Relaxed structures: Ag5Si

A uniaxial stress strained Ag5Si along [100]. Positive strain is tensile. The atoms and the rest of the lattice relaxed, so that the only stress is the imposed one.

Ag5Si (Amm2), relaxed in r2SCAN (VASP):
{"group": "Amm2", "cell": {"a": 4.684, "b": 2.864, "c": 15.133}, "sites": [["Ag", "2a", 0, 0, 0.3227], ["Ag", "2a", 0, 0, 0.6596], ["Ag", "2a", 0, 0, 0.9896], ["Ag", "2b", 0.5, 0, 0.5522], ["Ag", "2b", 0.5, 0, 0.8799], ["Si", "2b", 0.5, 0, 0.2158]]}

Ag5Si (Amm2), +1% uniaxial strain along [100], relaxed in r2SCAN (VASP):
{"group": "Amm2", "cell": {"a": 4.731, "b": 2.856, "c": 15.066}, "sites": [["Ag", "2a", 0, 0, 0.0103], ["Ag", "2a", 0, 0, 0.3408], ["Ag", "2a", 0, 0, 0.6771], ["Ag", "2b", 0.5, 0, 0.1202], ["Ag", "2b", 0.5, 0, 0.4476], ["Si", "2b", 0.5, 0, 0.7841]]}

Ag5Si (Amm2), +1% uniaxial strain along [100], relaxed in PBEsol (VASP):
{"group": "Amm2", "cell": {"a": 4.676, "b": 2.844, "c": 14.744}, "sites": [["Ag", "2a", 0, 0, 0.0093], ["Ag", "2a", 0, 0, 0.3398], ["Ag", "2a", 0, 0, 0.6762], ["Ag", "2b", 0.5, 0, 0.1217], ["Ag", "2b", 0.5, 0, 0.4481], ["Si", "2b", 0.5, 0, 0.7851]]}

Ag5Si (Amm2), +2% uniaxial strain along [100], relaxed in r2SCAN (VASP):
{"group": "Amm2", "cell": {"a": 4.778, "b": 2.852, "c": 14.988}, "sites": [["Ag", "2a", 0, 0, 0.3233], ["Ag", "2a", 0, 0, 0.6591], ["Ag", "2a", 0, 0, 0.9899], ["Ag", "2b", 0.5, 0, 0.5524], ["Ag", "2b", 0.5, 0, 0.8794], ["Si", "2b", 0.5, 0, 0.2158]]}

Ag5Si (Amm2), +2% uniaxial strain along [100], relaxed in PBEsol (VASP):
{"group": "Amm2", "cell": {"a": 4.722, "b": 2.836, "c": 14.69}, "sites": [["Ag", "2a", 0, 0, 0.0092], ["Ag", "2a", 0, 0, 0.34], ["Ag", "2a", 0, 0, 0.676], ["Ag", "2b", 0.5, 0, 0.1219], ["Ag", "2b", 0.5, 0, 0.448], ["Si", "2b", 0.5, 0, 0.785]]}

Ag5Si (Amm2), +3% uniaxial strain along [100], relaxed in r2SCAN (VASP):
{"group": "Amm2", "cell": {"a": 4.825, "b": 2.848, "c": 14.914}, "sites": [["Ag", "2a", 0, 0, 0.3237], ["Ag", "2a", 0, 0, 0.659], ["Ag", "2a", 0, 0, 0.99], ["Ag", "2b", 0.5, 0, 0.5525], ["Ag", "2b", 0.5, 0, 0.879], ["Si", "2b", 0.5, 0, 0.2156]]}

Ag5Si (Amm2), +3% uniaxial strain along [100], relaxed in PBEsol (VASP):
{"group": "Amm2", "cell": {"a": 4.768, "b": 2.83, "c": 14.631}, "sites": [["Ag", "2a", 0, 0, 0.3244], ["Ag", "2a", 0, 0, 0.6599], ["Ag", "2a", 0, 0, 0.991], ["Ag", "2b", 0.5, 0, 0.5521], ["Ag", "2b", 0.5, 0, 0.8778], ["Si", "2b", 0.5, 0, 0.2148]]}

Ag5Si (Amm2), +3% uniaxial strain along [100], other dimensions held, relaxed in r2SCAN (VASP):
{"group": "Amm2", "cell": {"a": 4.825, "b": 2.865, "c": 15.129}, "sites": [["Ag", "2a", 0, 0, 0.3231], ["Ag", "2a", 0, 0, 0.6587], ["Ag", "2a", 0, 0, 0.9896], ["Ag", "2b", 0.5, 0, 0.5526], ["Ag", "2b", 0.5, 0, 0.8798], ["Si", "2b", 0.5, 0, 0.2162]]}

Ag5Si (Amm2), +3% uniaxial strain along [100], other dimensions held, relaxed in PBEsol (VASP):
{"group": "Amm2", "cell": {"a": 4.768, "b": 2.859, "c": 14.766}, "sites": [["Ag", "2a", 0, 0, 0.3243], ["Ag", "2a", 0, 0, 0.6601], ["Ag", "2a", 0, 0, 0.9909], ["Ag", "2b", 0.5, 0, 0.552], ["Ag", "2b", 0.5, 0, 0.8779], ["Si", "2b", 0.5, 0, 0.2148]]}
